Crystal record: ZnInGaSeS2Te (P1)

ZnInGaSeS2Te was modelled from ZnInGaSe3Te (P1) by replacing 66.7% of the Se by S in an ordered pattern.

Structure relaxed by r2SCAN in our DFT code. Also run on that structure: the hybrid HSE06 (VASP). Relaxed separately: PBEsol (our DFT code).

Computing times, on virtual CPUs of a shared AMD EPYC server
Method | k-points | One run
r2SCAN (our DFT code) | 5×5×5 | 2 min on 1 CPU
PBEsol (our DFT code) | 5×5×5 | 74 s on 1 CPU
HSE06 (VASP) | 3×3×3 | not given
One run is the wall time to compute the 7-atom cell from scratch, at fixed geometry with those k-points, plus any analysis of its bands, orbitals and charges, which differs between methods.

Spin-orbit coupling is left out of the properties listed below, though the crystal holds Te. The formation energy's elemental references include the S8 molecule.

{"space_group": "P1 (No. 1)", "abc_angstrom": [5.78, 5.784, 6.68], "angles": [113.37, 113.24, 92.8], "sites": [["Zn", "1a", 0.9907, 0.9968, 0.9863], ["Ga", "1a", 0.2611, 0.7788, 0.5225], ["S", "1a", 0.1213, 0.1105, 0.7394], ["Se", "1a", 0.3717, 0.9124, 0.266], ["S", "1a", 0.6105, 0.6567, 0.7386], ["In", "1a", 0.487, 0.5132, 0.9984], ["Te", "1a", 0.8791, 0.3709, 0.2946]]}

Zn has 2 S at 2.35 to 2.36, 1 Se at 2.48 and 1 Te at 2.64 Å; In has 2 S at 2.50 to 2.51, 1 Se at 2.61 and 1 Te at 2.77 Å; Ga has 2 S at 2.30, 1 Se at 2.41 and 1 Te at 2.60 Å.

Property | r2SCAN | HSE06 | PBEsol
Band gap (eV) | 1.69 | 2.15 | 1.18
Formation energy (eV/atom) | −0.730 | n/a | −0.565
Volume per atom (Å³) | 26.10 | n/a | 25.28
Mean static permittivity | 10.0 | n/a | n/a
Bulk modulus (GPa) | n/a | n/a | 39
Harmonic-mean electron mass (m_e) | 0.193 | n/a | 0.155

In r2SCAN the gap is direct; the valence edge is mainly Te p, Se p and S p.

At 0 K, r2SCAN finds no imaginary vibration at the zone centre.